Relaxed structures: Ge2SSe

One point defect at a time was put into a sheet of Ge2SSe: Se vacancy; Ge-on-Se antisite. The perfect cell has 32 atoms. Its lattice was held, and the atoms relaxed.

A sheet of Ge2SSe, relaxed in PBEsol (VASP):
32
Lattice="8.0592 7.6914 0 -8.0592 7.6914 0 0 0 15.7659" pbc="T T F"
Se -1.896 2.883 6.553
Se 2.133 2.883 6.553
Se -1.896 10.574 6.553
Se 2.133 10.574 6.553
Ge 0.369 0.896 6.679
Ge -3.638 4.867 6.731
Ge 0.392 4.867 6.731
Ge 4.421 4.867 6.731
S -5.964 6.727 6.746
S -1.935 6.727 6.746
S 2.095 6.727 6.746
S 6.124 6.727 6.746
Ge -3.66 8.587 6.679
Ge 0.369 8.587 6.679
Ge 4.399 8.587 6.679
Ge 0.392 12.558 6.731
S 0.08 0.956 9.02
Ge -1.623 2.816 9.035
Ge 2.407 2.816 9.035
S -3.95 8.648 9.02
S 0.08 8.648 9.02
S 4.11 8.648 9.02
Ge -1.623 10.508 9.035
Ge 2.407 10.508 9.035
Ge -5.675 6.788 9.087
Ge -1.645 6.788 9.087
Ge 2.384 6.788 9.087
Ge 6.414 6.788 9.087
Se -3.911 4.8 9.213
Se 0.119 4.8 9.213
Se 4.148 4.8 9.213
Se 0.119 12.492 9.213

A neutral Se vacancy in a sheet of Ge2SSe, 32-atom cell, relaxed in PBEsol (VASP):
31
Lattice="8.0592 7.6914 0 -8.0592 7.6914 0 0 0 15.7659" pbc="T T F"
Se -1.912 10.556 6.546
Se -1.929 2.861 6.57
Se 2.083 2.952 6.614
Se 2.128 10.576 6.566
Ge 0.367 0.923 6.677
Ge 0.222 4.848 6.746
Ge -3.687 4.859 6.704
Ge 4.369 4.869 6.75
S -1.959 6.737 6.735
Ge -3.685 8.6 6.726
Ge 0.35 8.557 6.668
Ge 4.356 8.572 6.731
Ge 0.377 12.567 6.733
S -5.946 6.733 6.758
S 2.025 6.657 6.787
S 6.104 6.774 6.751
Ge -1.219 3.236 8.905
Ge -1.264 6.367 8.93
S 0.088 1.041 8.998
S 0.065 8.575 8.993
Ge -1.649 10.477 9.019
Ge 2.371 10.514 9.045
Ge 2.417 2.796 9.086
Ge -5.682 6.774 9.097
Ge 2.349 6.786 9.117
Ge 6.396 6.836 9.082
S 4.039 8.598 9.078
S -3.955 8.682 9.072
Se -3.882 4.792 9.18
Se 4.193 4.806 9.221
Se 0.085 12.506 9.2

A neutral Ge-on-Se antisite in a sheet of Ge2SSe, 32-atom cell, relaxed in PBEsol (VASP):
32
Lattice="8.0592 7.6914 0 -8.0592 7.6914 0 0 0 15.7659" pbc="T T F"
Se -1.889 2.897 6.435
Se 2.078 2.903 6.494
Se -1.926 10.583 6.54
Ge -3.632 4.857 6.644
S -1.932 6.702 6.624
Ge 0.337 8.606 6.635
Se 2.146 10.536 6.605
Ge 0.363 0.869 6.651
Ge 4.374 4.879 6.684
S 1.996 6.691 6.667
S 6.105 6.737 6.747
Ge -3.656 8.553 6.734
Ge 4.417 8.637 6.747
Ge 0.408 12.557 6.75
S -5.934 6.768 6.789
Ge 0.334 4.839 6.932
Ge -1.573 2.798 8.939
S 0.028 0.951 8.993
Ge 2.243 2.961 8.974
Ge 2.2 6.646 9.003
Ge -1.592 6.798 8.973
S 0.015 8.655 8.977
Ge -1.656 10.527 9.022
Se -3.874 4.801 9.146
Ge -5.587 6.78 9.132
Ge 6.394 6.78 9.087
S -3.742 8.509 9.114
S 4.323 8.805 9.119
Ge 2.488 10.516 9.092
Se 4.091 4.81 9.156
Se 0.125 12.493 9.207
Ge 0.207 4.784 9.643
